Relaxed structures: Al2AsPO8

One point defect at a time was put into Al2AsPO8: O vacancy (next to 1 Al and 1 As); As-on-Al antisite (site 2 of 2); O interstitial. The perfect cell has 24 atoms. Its lattice was held, and the atoms relaxed.

A neutral O vacancy (next to 1 Al and 1 As) in Al2AsPO8 (P222), 24-atom cell, relaxed in PBE+D3(BJ) (VASP):
23
Lattice="-5.0521 0 -4.8017 5.0521 0 -4.8017 0 -7.2386 -4.8017" pbc="T T T"
O -0.983 -6.16 -12.606
P 0.132 -7.005 -11.915
O 1.19 -6.158 -11.026
O 1.063 -3.239 -10.7
Al 2.099 -4.718 -10.452
O -1.185 -4.931 -10.172
Al 0.012 -6.528 -9.407
As -0.088 -3.659 -9.436
O 1.08 -4.953 -8.885
O -0.952 -2.693 -8.446
O 0.881 -0.327 -8.318
O -0.986 -6.221 -7.883
P 0.016 -7.063 -7.037
O 1.136 -6.224 -6.231
O 1.29 -3.338 -6.223
O -0.485 -0.523 -5.904
Al 2.123 -4.823 -5.701
O -1.216 -4.775 -5.378
As 0.084 -3.338 -4.915
Al -0.109 -6.274 -4.621
O 1.052 -4.77 -4.189
O 0.74 -0.584 -3.37
O -0.707 -0.386 -1.001

A neutral As-on-Al antisite (site 2 of 2) in Al2AsPO8 (P222), 24-atom cell, relaxed in PBE+D3(BJ) (VASP):
{"group": "F222", "cell": {"a": 9.603, "b": 10.104, "c": 14.477}, "sites": [["Al", "4d", 0.25, 0.25, 0.75], ["Al", "8e", 0.2497, 0, 0.5], ["As", "4c", 0.25, 0.25, 0.25], ["As", "8i", 0.25, 0.0101, 0.75], ["O", "16k", 0.1073, 0.0858, 0.0559], ["O", "16k", 0.1074, 0.0892, 0.5532], ["O", "16k", 0.1481, 0.0987, 0.3128], ["O", "16k", 0.1569, 0.1261, 0.8132], ["P", "4a", 0, 0, 0], ["P", "4b", 0, 0, 0.5]]}

A neutral O interstitial in Al2AsPO8 (P222), 24-atom cell, relaxed in PBE+D3(BJ) (VASP):
25
Lattice="-5.0521 0 -4.8017 5.0521 0 -4.8017 0 -7.2386 -4.8017" pbc="T T T"
P 0.134 -7.036 -11.99
O 1.156 -6.137 -11.22
O -1.088 -4.273 -10.574
Al 0.343 -6.561 -9.637
As 0.095 -3.611 -9.513
Al -0.153 -0.354 -9.475
O 1.28 -4.846 -8.982
O -3.566 -4.253 -8.844
O -1.044 -2.867 -8.448
O 4.269 -6.374 -8.293
O -0.87 -6.189 -8.282
O 0.865 -0.838 -8.103
O 0.517 -6.861 -6.105
O -0.697 -0.32 -5.994
O 1.207 -2.645 -5.92
O -1.036 -4.527 -5.848
O 3.733 -1.465 -5.549
O -3.687 -2.664 -5.407
Al 2.679 -3.175 -4.986
Al -2.369 -3.8 -4.886
As 0.148 -3.609 -4.925
O -1.115 -2.923 -3.939
O 0.862 -0.595 -3.597
P -0.192 -0.019 -2.604
O -1.473 -0.922 -2.14
